Sn4S6TeSe (P1)

Sn4S6TeSe was built from Sn2S3Se (P-1) by replacing 50% of the Se by Te in an ordered pattern.

How was it computed?
r2SCAN+D3(BJ): meta-GGA DFT (our DFT code), gave the structure
HSE06+D3(BJ): hybrid DFT (our DFT code), relaxed for itself

Computing times, on virtual CPUs of a shared Intel Xeon server
Method | k-points | One run
r2SCAN+D3(BJ) (our DFT code) | 6×6×5 | 5.8 min on 4 CPUs
r2SCAN (VASP) | 6×6×5 | not given
HLE17 (VASP) | 6×6×5 | not given
M06-HF (VASP) | 3×3×3 | not given
HSE06+D3(BJ) (our DFT code) | 3×3×2 | 5.4 min on 1 CPU
One run is the wall time to compute the 12-atom cell from scratch, at fixed geometry with those k-points, plus any analysis of its bands, orbitals and charges, which differs between methods. Semilocal runs correct the energies, forces and stresses of HSE06+D3(BJ) (our DFT code) for a coarse k-mesh, and a single run's time leaves them out.

Spin-orbit coupling is left out of the properties listed below, though the crystal holds Te. The formation energy's elemental references include the S8 molecule. HSE06+D3(BJ) (our DFT code): In tests on layered crystals, this functional made a layer's own lattice about 1% too small, and put the layers about 3% too close. The HSE06+D3(BJ) k-mesh is coarse, which can put its gap about 0.05 eV off.

Where are the atoms?
data_Sn4S6TeSe
_symmetry_space_group_name_H-M 'P1'
_symmetry_Int_Tables_number 1
_cell_length_a 6.673
_cell_length_b 7.464
_cell_length_c 7.466
_cell_angle_alpha 60.06
_cell_angle_beta 88.72
_cell_angle_gamma 72.55
loop_
_atom_site_label
_atom_site_fract_x
_atom_site_fract_y
_atom_site_fract_z
S1 0.2246 0.0065 0.8666
S2 0.7678 0.9964 0.1319
S3 0.2252 0.5059 0.8674
S4 0.7681 0.4973 0.13
S5 0.2254 0.006 0.3684
S6 0.7672 0.9953 0.6318
Te1 0.2909 0.4817 0.3773
Se1 0.742 0.507 0.6283
Sn1 0.9977 0.2495 0.0017
Sn2 0.9974 0.753 0.9962
Sn3 0.9954 0.2477 0.5004
Sn4 0.9982 0.7539 0.5

What does the calculation predict?
Band gap (eV): r2SCAN+D3(BJ) gives 0.71, HSE06+D3(BJ) gives 0.97
Formation energy (eV/atom): r2SCAN+D3(BJ) gives −0.498, HSE06+D3(BJ) gives −0.512
Volume per atom (Å³): r2SCAN+D3(BJ) gives 25.31, HSE06+D3(BJ) gives 23.78
Bulk modulus (GPa): HSE06+D3(BJ) gives 38

In r2SCAN+D3(BJ) the valence edge is mainly Te p and S p; the conduction edge is mainly S p and Sn s. M06-HF typically makes a semiconductor's gap 4.5 eV too wide. The hybrid M06-HF in the program VASP disagrees on the band gap, giving 5.42 eV. rVV10 in our DFT code disagrees on the band gap, giving 0.14 eV.

What is known of its stability?
At 0 K, r2SCAN+D3(BJ) finds no imaginary vibration at the zone centre.